Relaxed structures: HfTiO4

In HfTiO4, every Ti atom was replaced by Si or Ge. Each began in the structure of HfTiO4, and the atoms and the lattice relaxed within its symmetry.

HfSiO4 (P-4m2), unstable to distortion according to a learned potential, relaxed in PBE (Quantum ESPRESSO):
{"group": "P-4m2", "cell": {"a": 3.33, "c": 5.665}, "sites": [["Hf", "1c", 0.5, 0.5, 0.5], ["O", "2g", 0, 0.5, 0.1271], ["O", "2g", 0, 0.5, 0.6781], ["Si", "1a", 0, 0, 0]]}

HfGeO4 (P-4m2), unstable to distortion according to a learned potential, relaxed in PBE (Quantum ESPRESSO):
{"group": "P-4m2", "cell": {"a": 3.46, "c": 5.473}, "sites": [["Ge", "1a", 0, 0, 0], ["Hf", "1c", 0.5, 0.5, 0.5], ["O", "2g", 0, 0.5, 0.1568], ["O", "2g", 0, 0.5, 0.6778]]}

HfGeO4 (P-4m2), held on the lattice of HfTiO4, relaxed in PBE (Quantum ESPRESSO):
{"group": "P-4m2", "cell": {"a": 3.507, "c": 5.245}, "sites": [["Ge", "1a", 0, 0, 0], ["Hf", "1c", 0.5, 0.5, 0.5], ["O", "2g", 0, 0.5, 0.1646], ["O", "2g", 0, 0.5, 0.6826]]}
